Relaxed structures: Mg2MnSe3

Films of Mg2MnSe3 with (100) faces were cut to different thicknesses. Each has the bulk's composition, and bare surfaces. Indices refer to the conventional cell of the ordered crystal (Imm2). On the cubic axes of the simpler crystal in which Mg and Mn aren't told apart, (100) is of the type {110}. The in-plane lattice was held at the bulk's, and all atoms relaxed.

Mg2MnSe3 (Imm2), spin-polarized, not the ground state, relaxed in r2SCAN (VASP):
{"group": "Imm2", "cell": {"a": 4.195, "b": 12.549, "c": 5.917}, "sites": [["Mg", "4d", 0, 0.3337, 0.9999], ["Mn", "2a", 0, 0, 0.9988], ["Se", "2b", 0, 0.5, 0.7459], ["Se", "4d", 0, 0.1658, 0.7508]]}

The (100) surface of Mg2MnSe3 (Imm2), 4.2 Å film, spin-polarized, not the ground state, relaxed in HSE06 (VASP):
12
Lattice="12.5987 0 0 0 5.9374 0 0 0 15.0911" pbc="T T F"
Se 0 4.202 6.289
Se 4.217 4.193 6.369
Se 8.382 4.193 6.369
Mg 2.088 3.238 7.256
Mn 6.299 3.226 7.325
Mg 10.511 3.238 7.256
Mn 0 0.257 7.766
Mg 4.211 0.269 7.836
Mg 8.388 0.269 7.836
Se 2.082 1.224 8.722
Se 10.516 1.224 8.722
Se 6.299 1.233 8.802

The (100) surface of Mg2MnSe3 (Imm2), 4.2 Å film, spin-polarized, not the ground state, relaxed in PBEsol (VASP):
12
Lattice="12.4716 0 0 0 5.8708 0 0 0 15.0911" pbc="T T F"
Se 0 4.177 6.226
Se 4.219 4.085 6.389
Se 8.252 4.085 6.389
Mg 2.046 3.243 7.324
Mg 10.425 3.243 7.324
Mn 6.236 3.204 7.434
Mn 0 0.269 7.657
Mg 4.189 0.308 7.768
Mg 8.282 0.308 7.768
Se 2.017 1.15 8.702
Se 10.455 1.15 8.702
Se 6.236 1.241 8.865

The (100) surface of Mg2MnSe3 (Imm2), 4.2 Å film, spin-polarized, not the ground state, relaxed in r2SCAN (VASP):
12
Lattice="12.5512 0 0 0 5.9168 0 0 0 15.0911" pbc="T T F"
Se 0 4.198 6.274
Se 4.213 4.166 6.376
Se 8.339 4.166 6.376
Mg 2.074 3.233 7.262
Mn 6.276 3.215 7.344
Mg 10.477 3.233 7.262
Mn 0 0.256 7.747
Mg 4.202 0.274 7.829
Mg 8.35 0.274 7.829
Se 2.063 1.208 8.715
Se 10.488 1.208 8.715
Se 6.276 1.24 8.818

The (100) surface of Mg2MnSe3 (Imm2), 6.3 Å film, spin-polarized, not the ground state, relaxed in HSE06 (VASP):
18
Lattice="12.5987 0 0 0 5.9374 0 0 0 17.182" pbc="T T F"
Se 0 4.432 6.377
Se 4.202 4.428 6.384
Se 8.397 4.428 6.384
Mg 2.098 3.169 6.837
Mn 6.299 3.187 6.843
Mg 10.501 3.169 6.837
Se 2.087 1.327 8.591
Se 6.299 1.344 8.591
Se 10.512 1.327 8.591
Mn 0 5.723 8.591
Mg 4.201 5.757 8.591
Mg 8.398 5.757 8.591
Mg 2.098 3.169 10.345
Mn 6.299 3.187 10.339
Mg 10.501 3.169 10.345
Se 0 4.432 10.805
Se 4.202 4.428 10.798
Se 8.397 4.428 10.798

The (100) surface of Mg2MnSe3 (Imm2), 6.3 Å film, spin-polarized, not the ground state, relaxed in PBEsol (VASP):
18
Lattice="12.4716 0 0 0 5.8708 0 0 0 17.182" pbc="T T F"
Se 0 4.439 6.383
Se 4.192 4.376 6.369
Se 8.279 4.376 6.369
Mg 2.077 3.132 6.864
Mg 10.395 3.132 6.864
Mn 6.236 3.185 6.905
Se 2.02 1.261 8.591
Se 10.452 1.261 8.591
Se 6.236 1.364 8.591
Mn 0 5.599 8.591
Mg 4.169 5.675 8.591
Mg 8.303 5.675 8.591
Mg 2.077 3.132 10.318
Mg 10.395 3.132 10.318
Mn 6.236 3.185 10.277
Se 0 4.439 10.799
Se 4.192 4.376 10.813
Se 8.279 4.376 10.813

The (100) surface of Mg2MnSe3 (Imm2), 6.3 Å film, spin-polarized, not the ground state, relaxed in r2SCAN (VASP):
18
Lattice="12.5512 0 0 0 5.9168 0 0 0 17.182" pbc="T T F"
Se 0 4.432 6.382
Se 4.195 4.41 6.385
Se 8.356 4.41 6.385
Mg 2.09 3.155 6.836
Mg 10.461 3.155 6.836
Mn 6.276 3.183 6.86
Se 2.067 1.315 8.591
Se 6.276 1.347 8.591
Se 10.484 1.315 8.591
Mn 0 5.693 8.591
Mg 4.187 5.737 8.591
Mg 8.364 5.737 8.591
Mg 2.09 3.155 10.346
Mn 6.276 3.183 10.322
Mg 10.461 3.155 10.346
Se 0 4.432 10.8
Se 4.195 4.41 10.797
Se 8.356 4.41 10.797

The (100) surface of Mg2MnSe3 (Imm2), 8.4 Å film, spin-polarized, not the ground state, relaxed in HSE06 (VASP):
24
Lattice="12.5987 0 0 0 5.9374 0 0 0 19.2728" pbc="T T F"
Se 0 4.438 6.324
Se 4.21 4.424 6.346
Se 8.389 4.424 6.346
Mg 2.098 3.241 6.953
Mn 6.299 3.237 6.978
Mg 10.501 3.241 6.953
Mn 0 5.825 8.434
Mg 4.205 5.819 8.462
Mg 8.394 5.819 8.462
Se 2.097 1.367 8.651
Se 6.299 1.374 8.686
Se 10.501 1.367 8.651
Se 0 4.343 10.587
Se 4.202 4.335 10.622
Se 8.397 4.335 10.622
Mg 2.094 2.85 10.81
Mn 6.299 2.856 10.839
Mg 10.504 2.85 10.81
Mn 0 0.268 12.295
Mg 4.202 0.273 12.32
Mg 8.397 0.273 12.32
Se 2.089 1.455 12.927
Se 6.299 1.469 12.949
Se 10.509 1.455 12.927

The (100) surface of Mg2MnSe3 (Imm2), 8.4 Å film, spin-polarized, not the ground state, relaxed in PBEsol (VASP):
24
Lattice="12.4716 0 0 0 5.8708 0 0 0 19.2728" pbc="T T F"
Se 4.213 4.344 6.34
Se 8.259 4.344 6.34
Se 0 4.467 6.328
Mg 2.068 3.238 7.021
Mg 10.404 3.238 7.021
Mn 6.236 3.224 7.089
Mn 0 5.746 8.433
Mg 4.175 5.736 8.456
Mg 8.296 5.736 8.456
Se 2.044 1.311 8.667
Se 10.427 1.311 8.667
Se 6.236 1.379 8.742
Se 0 4.314 10.53
Se 4.191 4.247 10.606
Se 8.28 4.247 10.606
Mg 2.061 2.801 10.817
Mn 6.236 2.811 10.84
Mg 10.411 2.801 10.817
Mn 0 0.288 12.183
Mg 4.168 0.303 12.251
Mg 8.304 0.303 12.251
Se 2.023 1.408 12.933
Se 10.449 1.408 12.933
Se 6.236 1.532 12.945

The (100) surface of Mg2MnSe3 (Imm2), 8.4 Å film, spin-polarized, not the ground state, relaxed in r2SCAN (VASP):
24
Lattice="12.5512 0 0 0 5.9168 0 0 0 19.2728" pbc="T T F"
Se 0 4.446 6.34
Se 4.201 4.404 6.344
Se 8.35 4.404 6.344
Mg 2.087 3.229 6.957
Mn 6.276 3.234 6.981
Mg 10.464 3.229 6.957
Mn 0 5.795 8.455
Mg 4.191 5.796 8.463
Mg 8.36 5.796 8.463
Se 2.079 1.354 8.653
Se 6.276 1.379 8.678
Se 10.472 1.354 8.653
Se 0 4.337 10.595
Se 4.196 4.313 10.62
Se 8.355 4.313 10.62
Mg 2.084 2.838 10.81
Mn 6.276 2.836 10.818
Mg 10.467 2.838 10.81
Mn 0 0.275 12.292
Mg 4.188 0.271 12.316
Mg 8.363 0.271 12.316
Se 2.074 1.446 12.929
Se 10.477 1.446 12.929
Se 6.276 1.488 12.933
